Relaxed structures: BaTe3

A uniaxial stress strained BaTe3 along [100]. Positive strain is tensile. The atoms and the rest of the lattice relaxed, so that the only stress is the imposed one.

BaTe3 (P-421m), -1.2% uniaxial strain along [100], relaxed in PBEsol (VASP) (doubtful):
{"group": "P2_12_12", "cell": {"a": 7.824, "b": 7.97, "c": 4.261}, "sites": [["Ba", "2a", 0, 0, 0.0003], ["Te", "2b", 0, 0.5, 0.9855], ["Te", "4c", 0.1926, 0.6934, 0.4992]]}

BaTe3 (P-421m), +1.2% uniaxial strain along [100], relaxed in PBEsol (VASP) (doubtful):
{"group": "P2_12_12", "cell": {"a": 7.871, "b": 8.014, "c": 4.245}, "sites": [["Ba", "2a", 0, 0, 0.0003], ["Te", "2b", 0, 0.5, 0.9877], ["Te", "4c", 0.1922, 0.3069, 0.4992]]}

BaTe3 (P-421m), +2.4% uniaxial strain along [100], relaxed in PBEsol (VASP) (doubtful):
{"group": "P2_12_12", "cell": {"a": 7.824, "b": 8.11, "c": 4.237}, "sites": [["Ba", "2a", 0, 0, 0.0006], ["Te", "2b", 0, 0.5, 0.9884], ["Te", "4c", 0.1916, 0.3068, 0.4992]]}

BaTe3 (P-421m), +2.4% uniaxial strain along [100], other dimensions held, relaxed in PBEsol (VASP) (doubtful):
{"group": "P2_12_12", "cell": {"a": 7.919, "b": 8.11, "c": 4.253}, "sites": [["Ba", "2a", 0, 0, 0.0004], ["Te", "2b", 0, 0.5, 0.9863], ["Te", "4c", 0.1909, 0.3081, 0.4991]]}
